Relaxed structures: SnInBiTe4

A uniaxial stress strained a sheet of SnInBiTe4 along a shortest lattice vector. Positive strain is tensile. The atoms and the rest of the lattice relaxed, so that the only stress is the imposed one.

A sheet of SnInBiTe4, unstable to distortion according to a learned potential, relaxed in PBEsol (GPAW):
7
Lattice="4.319 0 0 -2.1595 3.7403 0 0 0 24.2306" pbc="T T F"
Te 0 0 6.647
Bi 0 2.494 8.368
Te 2.159 1.247 10.426
Sn 0 0 12.275
Te 0 2.494 14.114
In 2.159 1.247 16.051
Te 0 0 17.48

A sheet of SnInBiTe4, unstable to distortion according to a learned potential, relaxed in LDA (VASP):
7
Lattice="4.2958 0 0 -2.1479 3.7203 0 0 0 24.2306" pbc="T T F"
Te 0 0 6.67
Bi 0 2.48 8.388
Te 2.148 1.24 10.437
Sn 0 0 12.278
Te 0 2.48 14.106
In 2.148 1.24 16.029
Te 0 0 17.452

A sheet of SnInBiTe4, unstable to distortion according to a learned potential, relaxed in r2SCAN+D3(BJ) (VASP):
7
Lattice="4.3532 0 0 -2.1766 3.77 0 0 0 24.2306" pbc="T T F"
Te 0 0 6.608
Bi 0 2.513 8.329
Te 2.177 1.257 10.411
Sn 0 0 12.273
Te 0 2.513 14.125
In 2.177 1.257 16.093
Te 0 0 17.52

A sheet of SnInBiTe4, unstable to distortion according to a learned potential, relaxed in HSEsol (VASP):
7
Lattice="4.3163 0 0 -2.1581 3.738 0 0 0 24.2306" pbc="T T F"
Te 0 0 6.672
Bi 0 2.492 8.366
Te 2.158 1.246 10.422
Sn 0 0 12.274
Te 0 2.492 14.113
In 2.158 1.246 16.055
Te 0 0 17.458

A sheet of SnInBiTe4, unstable to distortion according to a learned potential, relaxed in HSE06 (VASP):
7
Lattice="4.3633 0 0 -2.1816 3.7787 0 0 0 24.2306" pbc="T T F"
Te 0 0 6.628
Bi 0 2.519 8.324
Te 2.182 1.26 10.397
Sn 0 0 12.271
Te 0 2.519 14.13
In 2.182 1.26 16.101
Te 0 0 17.508

A sheet of SnInBiTe4, unstable to distortion according to a learned potential, relaxed in AM05 (SIESTA):
7
Lattice="4.3701 0 0 -2.185 3.7846 0 0 0 24.2306" pbc="T T F"
Te 0 0 6.603
Bi 0 2.523 8.335
Te 2.185 1.262 10.408
Sn 0 0 12.273
Te 0 2.523 14.126
In 2.185 1.262 16.089
Te 0 0 17.526

A sheet of SnInBiTe4, +1% uniaxial strain along a shortest lattice vector, relaxed in PBEsol (GPAW):
7
Lattice="4.3621 0 0 -2.1811 3.7257 0 0 0 24.2306" pbc="T T F"
Te 0 0.007 6.666
Bi 0 2.488 8.38
Te 2.181 1.274 10.43
Sn 0 0.009 12.274
Te 0 2.524 14.104
In 2.181 1.189 16.042
Te 2.181 3.686 17.463

A sheet of SnInBiTe4, +1% uniaxial strain along a shortest lattice vector, relaxed in HSEsol (VASP):
7
Lattice="4.3605 0 0 -2.1802 3.7501 0 0 0 24.2306" pbc="T T F"
Te 0 0.322 6.643
Bi 0 2.749 8.325
Te 2.18 1.576 10.361
Sn 0 0.123 12.226
Te 0 2.697 14.007
In 2.18 0.657 16.224
Te 2.18 3.126 17.574

A sheet of SnInBiTe4, +1% uniaxial strain along a shortest lattice vector, relaxed in AM05 (SIESTA):
7
Lattice="4.414 0 0 -2.207 3.7691 0 0 0 24.2306" pbc="T T F"
Te 0 0.023 6.617
Bi 0 2.529 8.343
Te 2.207 1.304 10.41
Sn 0 0.013 12.271
Te 0 2.563 14.115
In 2.207 1.174 16.087
Te 2.207 3.701 17.516

A sheet of SnInBiTe4, +2% uniaxial strain along a shortest lattice vector, relaxed in PBEsol (GPAW):
7
Lattice="4.4053 0 0 -2.2027 3.7164 0 0 0 24.2306" pbc="T T F"
Te 0 0.047 6.68
Bi 0 2.513 8.387
Te 2.203 1.326 10.429
Sn 0 0.024 12.27
Te 0 2.56 14.084
In 2.203 1.092 16.051
Te 2.203 3.586 17.457

A sheet of SnInBiTe4, +2% uniaxial strain along a shortest lattice vector, relaxed in HSEsol (VASP):
7
Lattice="4.4036 0 0 -2.2018 3.7431 0 0 0 24.2306" pbc="T T F"
Te 0 0.3 6.662
Bi 0 2.731 8.335
Te 2.202 1.575 10.362
Sn 0 0.135 12.221
Te 0 2.713 13.993
In 2.202 0.65 16.224
Te 2.202 3.124 17.561

A sheet of SnInBiTe4, +2% uniaxial strain along a shortest lattice vector, relaxed in AM05 (SIESTA):
7
Lattice="4.4577 0 0 -2.2289 3.7605 0 0 0 24.2306" pbc="T T F"
Te 0 0.045 6.634
Bi 0 2.539 8.351
Te 2.229 1.343 10.41
Sn 0 0.024 12.268
Te 0 2.597 14.097
In 2.229 1.103 16.091
Te 2.229 3.631 17.508

A sheet of SnInBiTe4, +3% uniaxial strain along a shortest lattice vector, relaxed in PBEsol (GPAW):
7
Lattice="4.4485 0 0 -2.2243 3.7082 0 0 0 24.2306" pbc="T T F"
Te 0 0.047 6.7
Bi 0 2.509 8.399
Te 2.224 1.344 10.431
Sn 0 0.034 12.268
Te 0 2.58 14.068
In 2.224 1.058 16.05
Te 2.224 3.553 17.443

A sheet of SnInBiTe4, +3% uniaxial strain along a shortest lattice vector, relaxed in LDA (VASP):
7
Lattice="4.4245 0 0 -2.2123 3.6889 0 0 0 24.2306" pbc="T T F"
Te 0 0.038 6.728
Bi 0 2.492 8.422
Te 2.212 1.328 10.445
Sn 0 0.032 12.27
Te 0 2.559 14.06
In 2.212 1.068 16.024
Te 2.212 3.55 17.411

A sheet of SnInBiTe4, +3% uniaxial strain along a shortest lattice vector, relaxed in r2SCAN+D3(BJ) (VASP):
7
Lattice="4.4833 0 0 -2.2416 3.7707 0 0 0 24.2306" pbc="T T F"
Te 0 0.313 6.602
Bi 0 2.768 8.292
Te 2.242 1.619 10.341
Sn 0 0.177 12.209
Te 0 2.775 13.979
In 2.242 0.578 16.299
Te 2.242 3.083 17.638

A sheet of SnInBiTe4, +3% uniaxial strain along a shortest lattice vector, relaxed in HSEsol (VASP):
7
Lattice="4.4468 0 0 -2.2234 3.7339 0 0 0 24.2306" pbc="T T F"
Te 0 0.277 6.678
Bi 0 2.711 8.344
Te 2.223 1.573 10.363
Sn 0 0.148 12.216
Te 0 2.731 13.979
In 2.223 0.642 16.227
Te 2.223 3.119 17.552

A sheet of SnInBiTe4, +3% uniaxial strain along a shortest lattice vector, relaxed in AM05 (SIESTA):
7
Lattice="4.5014 0 0 -2.2507 3.7538 0 0 0 24.2306" pbc="T T F"
Te 0 0.047 6.652
Bi 0 2.538 8.36
Te 2.251 1.365 10.41
Sn 0 0.037 12.264
Te 0 2.623 14.078
In 2.251 1.061 16.096
Te 2.251 3.59 17.498

A sheet of SnInBiTe4, +3% uniaxial strain along a shortest lattice vector, other dimensions held, relaxed in PBEsol (GPAW):
7
Lattice="4.4485 0 0 -2.2243 3.7403 0 0 0 24.2306" pbc="T T F"
Te 0 0.087 6.723
Bi 0 2.558 8.412
Te 2.224 1.378 10.435
Sn 0 0.034 12.265
Te 0 2.601 14.052
In 2.224 1.028 16.045
Te 2.224 3.535 17.427

A sheet of SnInBiTe4, +3% uniaxial strain along a shortest lattice vector, other dimensions held, relaxed in HSEsol (VASP):
7
Lattice="4.4468 0 0 -2.2234 3.7389 0 0 0 24.2306" pbc="T T F"
Te 0 0.299 6.674
Bi 0 2.735 8.338
Te 2.223 1.594 10.356
Sn 0 0.164 12.21
Te 0 2.746 13.97
In 2.223 0.599 16.246
Te 2.223 3.079 17.566

A sheet of SnInBiTe4, +3% uniaxial strain along a shortest lattice vector, other dimensions held, relaxed in AM05 (SIESTA):
7
Lattice="4.5014 0 0 -2.2507 3.7848 0 0 0 24.2306" pbc="T T F"
Te 0 0.077 6.678
Bi 0 2.576 8.378
Te 2.251 1.39 10.418
Sn 0 0.034 12.263
Te 0 2.641 14.061
In 2.251 1.046 16.083
Te 2.251 3.59 17.477
